Relaxed structures: MoGeSi

Biaxial strain was applied to MoGeSi in the (001) plane. Positive strain is tensile. The atoms and the rest of the lattice relaxed, so that the only stress is the imposed one.

MoGeSi (I4mm), +0.8% biaxial strain in the (001) plane, relaxed in PBEsol (VASP):
{"group": "I4mm", "cell": {"a": 3.272, "c": 7.982}, "sites": [["Ge", "2a", 0, 0, 0.6647], ["Mo", "2a", 0, 0, 0.9969], ["Si", "2a", 0, 0, 0.3383]]}

MoGeSi (I4mm), +1.6% biaxial strain in the (001) plane, relaxed in PBEsol (VASP):
{"group": "I4mm", "cell": {"a": 3.298, "c": 7.958}, "sites": [["Ge", "2a", 0, 0, 0.6646], ["Mo", "2a", 0, 0, 0.9972], ["Si", "2a", 0, 0, 0.3383]]}

MoGeSi (I4mm), +2.4% biaxial strain in the (001) plane, relaxed in PBEsol (VASP):
{"group": "I4mm", "cell": {"a": 3.324, "c": 7.936}, "sites": [["Ge", "2a", 0, 0, 0.6645], ["Mo", "2a", 0, 0, 0.9974], ["Si", "2a", 0, 0, 0.3382]]}

MoGeSi (I4mm), +2.4% biaxial strain in the (001) plane, other dimensions held, relaxed in PBEsol (VASP):
{"group": "I4mm", "cell": {"a": 3.324, "c": 8.008}, "sites": [["Ge", "2a", 0, 0, 0.6643], ["Mo", "2a", 0, 0, 0.997], ["Si", "2a", 0, 0, 0.3387]]}
